Relaxed structures: InGa7Sb8

The amount of Al in InGa7Sb8 was varied, by putting it in place of one Ga atom (site 3 of 3) in cells of 32 and 16 atoms. In each cell the atoms and the lattice relaxed.

InGa7Sb8 (Fmm2), relaxed in PBEsol (our DFT code):
{"group": "Fmm2", "cell": {"a": 8.719, "b": 17.427, "c": 12.322}, "sites": [["Ga", "4a", 0, 0, 0.5002], ["Ga", "8c", 0, 0.2465, 0.4999], ["Ga", "16e", 0.25, 0.1269, 0.7501], ["In", "4a", 0, 0, 0], ["Sb", "8b", 0.25, 0.25, 0.1229], ["Sb", "8c", 0, 0.1235, 0.3742], ["Sb", "8c", 0, 0.1323, 0.8715], ["Sb", "8d", 0.2397, 0, 0.6312]]}

InGa7Sb8 (Fmm2), relaxed in r2SCAN (our DFT code):
{"group": "Fmm2", "cell": {"a": 8.749, "b": 17.494, "c": 12.363}, "sites": [["Ga", "4a", 0, 0, 0.5004], ["Ga", "8c", 0, 0.2465, 0.4998], ["Ga", "16e", 0.2499, 0.1269, 0.75], ["In", "4a", 0, 0, 0], ["Sb", "8b", 0.25, 0.25, 0.1229], ["Sb", "8c", 0, 0.1234, 0.3743], ["Sb", "8c", 0, 0.1324, 0.8715], ["Sb", "8d", 0.2397, 0, 0.6313]]}

InGa7Sb8 (Fmm2), relaxed in vdW-DF3-opt2 (Quantum ESPRESSO):
{"group": "Fmm2", "cell": {"a": 8.781, "b": 17.549, "c": 12.409}, "sites": [["Ga", "4a", 0, 0, 0.5004], ["Ga", "8c", 0, 0.2465, 0.4999], ["Ga", "16e", 0.25, 0.1269, 0.7501], ["In", "4a", 0, 0, 0], ["Sb", "8b", 0.25, 0.25, 0.1228], ["Sb", "8c", 0, 0.1234, 0.3743], ["Sb", "8c", 0, 0.1323, 0.8715], ["Sb", "8d", 0.2398, 0, 0.6312]]}

InGa7Sb8 (Fmm2), relaxed in r2SCAN+rVV10 (our DFT code):
{"group": "Fmm2", "cell": {"a": 8.709, "b": 17.413, "c": 12.304}, "sites": [["Ga", "4a", 0, 0, 0.5004], ["Ga", "8c", 0, 0.2464, 0.4999], ["Ga", "16e", 0.2499, 0.1269, 0.75], ["In", "4a", 0, 0, 0.9999], ["Sb", "8b", 0.25, 0.25, 0.1229], ["Sb", "8c", 0, 0.1234, 0.3743], ["Sb", "8c", 0, 0.1325, 0.8715], ["Sb", "8d", 0.2397, 0, 0.6314]]}

InGa7Sb8 (Fmm2), relaxed in TPSSh (VASP):
{"group": "Fmm2", "cell": {"a": 8.762, "b": 17.529, "c": 12.367}, "sites": [["Ga", "4a", 0, 0, 0.5003], ["Ga", "8c", 0, 0.2463, 0.4998], ["Ga", "16e", 0.2498, 0.1269, 0.75], ["In", "4a", 0, 0, 0], ["Sb", "8b", 0.25, 0.25, 0.1229], ["Sb", "8c", 0, 0.1234, 0.3742], ["Sb", "8c", 0, 0.1324, 0.8716], ["Sb", "8d", 0.2396, 0, 0.6313]]}

Al substituting for Ga (site 3 of 3) in InGa7Sb8 (Fmm2), 7.14% Al, relaxed in HSE06 (our DFT code):
{"group": "Amm2", "cell": {"a": 8.766, "b": 17.509, "c": 12.362}, "sites": [["Al", "2b", 0.5, 0, 0.9996], ["Ga", "2a", 0, 0, 0.4996], ["Ga", "4d", 0, 0.2469, 0.5002], ["Ga", "4e", 0.5, 0.2468, 0.0004], ["Ga", "8f", 0.2497, 0.127, 0.2503], ["Ga", "8f", 0.2498, 0.1269, 0.7497], ["In", "2a", 0, 0, 0.9997], ["In", "2b", 0.5, 0, 0.4999], ["Sb", "4c", 0.2401, 0, 0.3689], ["Sb", "4c", 0.2595, 0, 0.8684], ["Sb", "4d", 0, 0.1237, 0.6253], ["Sb", "4d", 0, 0.132, 0.1285], ["Sb", "4e", 0.5, 0.1238, 0.1262], ["Sb", "4e", 0.5, 0.1319, 0.6284], ["Sb", "8f", 0.25, 0.2499, 0.8771]]}

Al substituting for Ga (site 3 of 3) in InGa7Sb8 (Fmm2), 7.14% Al, relaxed in PBEsol (our DFT code):
{"group": "Amm2", "cell": {"a": 8.748, "b": 17.453, "c": 12.29}, "sites": [["Al", "2b", 0.5, 0, 0.9996], ["Ga", "2a", 0, 0, 0.4996], ["Ga", "4d", 0, 0.2468, 0.5001], ["Ga", "4e", 0.5, 0.2466, 0.0003], ["Ga", "8f", 0.2496, 0.127, 0.7495], ["Ga", "8f", 0.2498, 0.1271, 0.2504], ["In", "2a", 0, 0, 0.9998], ["In", "2b", 0.5, 0, 0.5], ["Sb", "4c", 0.2398, 0, 0.3688], ["Sb", "4c", 0.2594, 0, 0.8678], ["Sb", "4d", 0, 0.1237, 0.6252], ["Sb", "4d", 0, 0.1322, 0.1288], ["Sb", "4e", 0.5, 0.124, 0.1266], ["Sb", "4e", 0.5, 0.1322, 0.6285], ["Sb", "8f", 0.2499, 0.2498, 0.8773]]}

Al substituting for Ga (site 3 of 3) in InGa7Sb8 (Fmm2), 7.14% Al, relaxed in r2SCAN (our DFT code):
{"group": "Amm2", "cell": {"a": 8.763, "b": 17.498, "c": 12.351}, "sites": [["Al", "2b", 0.5, 0, 0.9995], ["Ga", "2a", 0, 0, 0.4995], ["Ga", "4d", 0, 0.2468, 0.5002], ["Ga", "4e", 0.5, 0.2467, 0.0005], ["Ga", "8f", 0.2496, 0.1271, 0.2504], ["Ga", "8f", 0.2497, 0.127, 0.7496], ["In", "2a", 0, 0, 0.9997], ["In", "2b", 0.5, 0, 0.4999], ["Sb", "4c", 0.2397, 0, 0.3687], ["Sb", "4c", 0.2596, 0, 0.8679], ["Sb", "4d", 0, 0.1236, 0.6252], ["Sb", "4d", 0, 0.1323, 0.1287], ["Sb", "4e", 0.5, 0.1239, 0.1265], ["Sb", "4e", 0.5, 0.1322, 0.6285], ["Sb", "8f", 0.2499, 0.2498, 0.8773]]}

Al substituting for Ga (site 3 of 3) in InGa7Sb8 (Fmm2), 7.14% Al, relaxed in vdW-DF3-opt2 (Quantum ESPRESSO):
{"group": "Amm2", "cell": {"a": 8.812, "b": 17.584, "c": 12.372}, "sites": [["Al", "2b", 0.5, 0, 0.9995], ["Ga", "2a", 0, 0, 0.4996], ["Ga", "4d", 0, 0.2466, 0.5001], ["Ga", "4e", 0.5, 0.2466, 0.0003], ["Ga", "8f", 0.2497, 0.127, 0.7497], ["Ga", "8f", 0.2499, 0.127, 0.2502], ["In", "2a", 0, 0, 0.9998], ["In", "2b", 0.5, 0, 0.4999], ["Sb", "4c", 0.2398, 0, 0.3688], ["Sb", "4c", 0.2598, 0, 0.8683], ["Sb", "4d", 0, 0.1236, 0.6254], ["Sb", "4d", 0, 0.1323, 0.1286], ["Sb", "4e", 0.5, 0.1237, 0.1262], ["Sb", "4e", 0.5, 0.1322, 0.6285], ["Sb", "8f", 0.25, 0.2499, 0.8773]]}

Al substituting for Ga (site 3 of 3) in InGa7Sb8 (Fmm2), 7.14% Al, relaxed in r2SCAN+rVV10 (our DFT code):
{"group": "Amm2", "cell": {"a": 8.724, "b": 17.419, "c": 12.294}, "sites": [["Al", "2b", 0.5, 0, 0.9996], ["Ga", "2a", 0, 0, 0.4995], ["Ga", "4d", 0, 0.2467, 0.5001], ["Ga", "4e", 0.5, 0.2466, 0.0004], ["Ga", "8f", 0.2496, 0.1271, 0.7495], ["Ga", "8f", 0.2497, 0.1272, 0.2505], ["In", "2a", 0, 0, 0.9998], ["In", "2b", 0.5, 0, 0.4999], ["Sb", "4c", 0.2397, 0, 0.3686], ["Sb", "4c", 0.2596, 0, 0.8677], ["Sb", "4d", 0, 0.1236, 0.6252], ["Sb", "4d", 0, 0.1324, 0.1287], ["Sb", "4e", 0.5, 0.1239, 0.1267], ["Sb", "4e", 0.5, 0.1323, 0.6285], ["Sb", "8f", 0.2499, 0.2498, 0.8774]]}

Al substituting for Ga (site 3 of 3) in InGa7Sb8 (Fmm2), 7.14% Al, relaxed in TPSSh (VASP):
{"group": "Amm2", "cell": {"a": 8.761, "b": 17.536, "c": 12.391}, "sites": [["Al", "2b", 0.5, 0, 0.9998], ["Ga", "2a", 0, 0, 0.4997], ["Ga", "4d", 0, 0.2469, 0.5], ["Ga", "4e", 0.5, 0.2469, 0.0004], ["Ga", "8f", 0.2497, 0.1266, 0.7497], ["Ga", "8f", 0.2498, 0.1267, 0.2503], ["In", "2a", 0, 0, 0.0001], ["In", "2b", 0.5, 0, 0.5001], ["Sb", "4c", 0.2397, 0, 0.3689], ["Sb", "4c", 0.2595, 0, 0.8682], ["Sb", "4d", 0, 0.1237, 0.6251], ["Sb", "4d", 0, 0.1322, 0.1286], ["Sb", "4e", 0.5, 0.124, 0.1263], ["Sb", "4e", 0.5, 0.1321, 0.6286], ["Sb", "8f", 0.25, 0.2499, 0.8769]]}

Al substituting for Ga (site 3 of 3) in InGa7Sb8 (Fmm2), 14.3% Al, relaxed in HSE06 (our DFT code):
{"group": "Fmm2", "cell": {"a": 8.756, "b": 17.52, "c": 12.386}, "sites": [["Al", "4a", 0, 0, 0.5004], ["Ga", "8c", 0, 0.247, 0.4996], ["Ga", "16e", 0.25, 0.127, 0.25], ["In", "4a", 0, 0, 0.0003], ["Sb", "8b", 0.25, 0.25, 0.1228], ["Sb", "8c", 0, 0.124, 0.3741], ["Sb", "8c", 0, 0.1318, 0.8716], ["Sb", "8d", 0.2405, 0, 0.6316]]}

Al substituting for Ga (site 3 of 3) in InGa7Sb8 (Fmm2), 14.3% Al, relaxed in PBEsol (our DFT code):
{"group": "Fmm2", "cell": {"a": 8.718, "b": 17.44, "c": 12.334}, "sites": [["Al", "4a", 0, 0, 0.5003], ["Ga", "8c", 0, 0.247, 0.4996], ["Ga", "16e", 0.2499, 0.1272, 0.25], ["In", "4a", 0, 0, 0.0003], ["Sb", "8b", 0.25, 0.25, 0.1225], ["Sb", "8c", 0, 0.1243, 0.3739], ["Sb", "8c", 0, 0.132, 0.8714], ["Sb", "8d", 0.2405, 0, 0.6322]]}

Al substituting for Ga (site 3 of 3) in InGa7Sb8 (Fmm2), 14.3% Al, relaxed in r2SCAN (our DFT code):
{"group": "Fmm2", "cell": {"a": 8.752, "b": 17.511, "c": 12.381}, "sites": [["Al", "4a", 0, 0, 0.5005], ["Ga", "8c", 0, 0.247, 0.4995], ["Ga", "16e", 0.25, 0.1272, 0.25], ["In", "4a", 0, 0, 0.0003], ["Sb", "8b", 0.25, 0.25, 0.1225], ["Sb", "8c", 0, 0.1241, 0.374], ["Sb", "8c", 0, 0.1321, 0.8714], ["Sb", "8d", 0.2404, 0, 0.6321]]}

Al substituting for Ga (site 3 of 3) in InGa7Sb8 (Fmm2), 14.3% Al, relaxed in vdW-DF3-opt2 (Quantum ESPRESSO):
{"group": "Fmm2", "cell": {"a": 8.783, "b": 17.567, "c": 12.417}, "sites": [["Al", "4a", 0, 0, 0.4996], ["Ga", "8c", 0, 0.2468, 0.5004], ["Ga", "16e", 0.2499, 0.1272, 0.75], ["In", "4a", 0, 0, 0.9996], ["Sb", "8b", 0.25, 0.25, 0.3774], ["Sb", "8c", 0, 0.1239, 0.6259], ["Sb", "8c", 0, 0.1321, 0.1285], ["Sb", "8d", 0.2401, 0, 0.3682]]}

Al substituting for Ga (site 3 of 3) in InGa7Sb8 (Fmm2), 14.3% Al, relaxed in r2SCAN+rVV10 (our DFT code):
{"group": "Fmm2", "cell": {"a": 8.712, "b": 17.433, "c": 12.326}, "sites": [["Al", "4a", 0, 0, 0.5005], ["Ga", "8c", 0, 0.2469, 0.4996], ["Ga", "16e", 0.2499, 0.1273, 0.25], ["In", "4a", 0, 0, 0.0003], ["Sb", "8b", 0.25, 0.25, 0.1225], ["Sb", "8c", 0, 0.1242, 0.3739], ["Sb", "8c", 0, 0.1322, 0.8714], ["Sb", "8d", 0.2404, 0, 0.6323]]}

Al substituting for Ga (site 3 of 3) in InGa7Sb8 (Fmm2), 14.3% Al, relaxed in TPSSh (VASP):
{"group": "Fmm2", "cell": {"a": 8.762, "b": 17.541, "c": 12.38}, "sites": [["Al", "4a", 0, 0, 0.4995], ["Ga", "8c", 0, 0.2468, 0.5005], ["Ga", "16e", 0.25, 0.1272, 0.75], ["In", "4a", 0, 0, 0.9998], ["Sb", "8b", 0.25, 0.25, 0.3774], ["Sb", "8c", 0, 0.1241, 0.626], ["Sb", "8c", 0, 0.1321, 0.1285], ["Sb", "8d", 0.2404, 0, 0.3679]]}
